Relaxed structures: ZnVAlO4

In ZnVAlO4, the spins of the V atoms were started parallel, alternating in sign from one plane of V to the next, or absent. Indices refer to the conventional cell of the ordered crystal (Imma). On the cubic axes of the simpler crystal in which Al and V aren't told apart, (110) is of the type {100}. The atoms, the lattice and the sizes of the moments relaxed in each state.

ZnVAlO4 (Imma), spins ferromagnetic, relaxed in r2SCAN (VASP):
{"group": "Imma", "cell": {"a": 5.726, "b": 5.828, "c": 8.44}, "sites": [["Al", "4c", 0.25, 0.25, 0.25], ["O", "8h", 0, 0.0317, 0.2438], ["O", "8i", 0.2339, 0.25, 0.0227], ["V", "4a", 0, 0, 0], ["Zn", "4e", 0, 0.25, 0.6278]]}

ZnVAlO4 (Imma), spins ferromagnetic, relaxed in PBEsol (VASP):
{"group": "Imma", "cell": {"a": 5.729, "b": 5.789, "c": 8.401}, "sites": [["Al", "4b", 0, 0, 0.5], ["O", "8h", 0, 0.0134, 0.7282], ["O", "8i", 0.221, 0.25, 0.5094], ["V", "4d", 0.25, 0.25, 0.75], ["Zn", "4e", 0, 0.25, 0.1251]]}

ZnVAlO4 (started in Imma), spins alternating (110) planes, relaxed in r2SCAN (VASP):
{"group": "C2/m", "cell": {"a": 10.183, "b": 5.784, "c": 5.781, "beta": 124.57}, "sites": [["Al", "4f", 0.25, 0.25, 0.5], ["O", "4i", 0.2411, 0, 0.7111], ["O", "4i", 0.2415, 0, 0.2715], ["O", "8j", 0.0227, 0.2371, 0.2725], ["V", "2a", 0, 0, 0], ["V", "2c", 0, 0, 0.5], ["Zn", "4i", 0.1254, 0.5, 0.8756]]}

ZnVAlO4 (Imma), spins alternating (110) planes, relaxed in PBEsol (VASP):
{"group": "Imma", "cell": {"a": 5.702, "b": 5.802, "c": 8.404}, "sites": [["Al", "4b", 0, 0, 0.5], ["O", "8h", 0, 0.0121, 0.7271], ["O", "8i", 0.2221, 0.25, 0.5106], ["V", "4d", 0.25, 0.25, 0.75], ["Zn", "4e", 0, 0.25, 0.126]]}

ZnVAlO4 (Imma), no spin, relaxed in r2SCAN (VASP):
{"group": "Imma", "cell": {"a": 5.528, "b": 5.872, "c": 8.472}, "sites": [["Al", "4a", 0, 0, 0], ["O", "8h", 0, 0.0053, 0.777], ["O", "8i", 0.2258, 0.25, 0.9854], ["V", "4d", 0.25, 0.25, 0.75], ["Zn", "4e", 0, 0.25, 0.3695]]}

ZnVAlO4 (Imma), no spin, relaxed in PBEsol (VASP) (doubtful: it relaxed to a cell whose proportions differ from the given one's by over 8%):
{"group": "Imma", "cell": {"a": 5.51, "b": 5.879, "c": 8.456}, "sites": [["Al", "4a", 0, 0, 0], ["O", "8h", 0, 0.007, 0.7753], ["O", "8i", 0.2263, 0.25, 0.9853], ["V", "4d", 0.25, 0.25, 0.75], ["Zn", "4e", 0, 0.25, 0.3688]]}
